Relaxed structures: Pb5S4Se

Films of Pb5S4Se with (010) faces were cut to different thicknesses. Each has the bulk's composition, and bare surfaces. The in-plane lattice was held at the bulk's, and all atoms relaxed.

Pb5S4Se (Immm), relaxed in PBEsol (Quantum ESPRESSO):
{"group": "Immm", "cell": {"a": 4.197, "b": 5.944, "c": 20.992}, "sites": [["Pb", "2c", 0, 0, 0.5], ["Pb", "4i", 0, 0, 0.1042], ["Pb", "4i", 0, 0, 0.3011], ["S", "4j", 0, 0.5, 0.1001], ["S", "4j", 0, 0.5, 0.298], ["Se", "2b", 0, 0.5, 0.5]]}

The (010) surface of Pb5S4Se (Immm), 5.9 Å film, relaxed in PBEsol (Quantum ESPRESSO):
20
Lattice="20.9922 0 0 0 4.197 0 0 0 15.9745" pbc="T T F"
Se 10.496 0 6.364
Pb 8.286 2.098 6.438
Pb 12.706 2.098 6.438
Pb 4.144 2.098 6.646
Pb 16.848 2.098 6.646
S 6.221 0 6.668
S 14.771 0 6.668
Pb 0 2.098 6.819
S 2.076 0 6.877
S 18.916 0 6.877
S 8.42 2.098 9.097
S 12.572 2.098 9.097
Pb 10.496 0 9.156
Pb 6.352 0 9.329
Pb 14.64 0 9.329
S 4.275 2.098 9.307
S 16.717 2.098 9.307
Pb 2.21 0 9.536
Pb 18.782 0 9.536
Se 0 2.098 9.611

The (010) surface of Pb5S4Se (Immm), 8.9 Å film, relaxed in PBEsol (Quantum ESPRESSO):
30
Lattice="20.9922 0 0 0 4.197 0 0 0 18.9491" pbc="T T F"
Se 10.496 0 6.479
Pb 0 2.098 6.545
S 2.081 0 6.607
S 6.233 0 6.603
S 14.759 0 6.603
S 18.911 0 6.607
Pb 4.166 2.098 6.634
Pb 8.305 2.098 6.64
Pb 12.687 2.098 6.64
Pb 16.826 2.098 6.634
Pb 2.157 0 9.475
Pb 6.299 0 9.475
Pb 10.496 0 9.475
Pb 14.694 0 9.475
Pb 18.835 0 9.475
Se 0 2.098 9.475
S 4.235 2.098 9.475
S 8.4 2.098 9.475
S 12.592 2.098 9.475
S 16.757 2.098 9.475
S 2.081 0 12.343
S 6.233 0 12.346
S 14.759 0 12.346
S 18.911 0 12.343
Pb 4.166 2.098 12.316
Pb 8.305 2.098 12.309
Pb 12.687 2.098 12.309
Pb 16.826 2.098 12.316
Pb 0 2.098 12.404
Se 10.496 0 12.47

The (010) surface of Pb5S4Se (Immm), 11.9 Å film, relaxed in PBEsol (Quantum ESPRESSO):
40
Lattice="20.9922 0 0 0 4.197 0 0 0 21.9236" pbc="T T F"
Se 10.496 0 6.306
Pb 8.304 2.098 6.486
Pb 12.688 2.098 6.486
S 6.224 0 6.61
S 14.768 0 6.61
Pb 4.161 2.098 6.631
Pb 16.831 2.098 6.631
Pb 0 2.098 6.689
S 2.074 0 6.753
S 18.918 0 6.753
Pb 10.496 0 9.198
S 8.418 2.098 9.211
S 12.574 2.098 9.211
Pb 6.335 0 9.35
Pb 14.658 0 9.35
S 4.264 2.098 9.357
S 16.729 2.098 9.357
Pb 2.191 0 9.486
Pb 18.801 0 9.486
Se 0 2.098 9.536
Se 10.496 0 12.387
Pb 8.305 2.098 12.437
Pb 12.687 2.098 12.437
S 6.232 0 12.567
S 14.76 0 12.567
Pb 4.161 2.098 12.574
Pb 16.831 2.098 12.574
S 2.078 0 12.713
S 18.914 0 12.713
Pb 0 2.098 12.725
Pb 10.496 0 15.235
S 8.422 2.098 15.171
S 12.571 2.098 15.171
Pb 6.335 0 15.292
Pb 14.657 0 15.292
S 4.272 2.098 15.313
S 16.72 2.098 15.313
Pb 2.192 0 15.437
Pb 18.8 0 15.437
Se 0 2.098 15.618
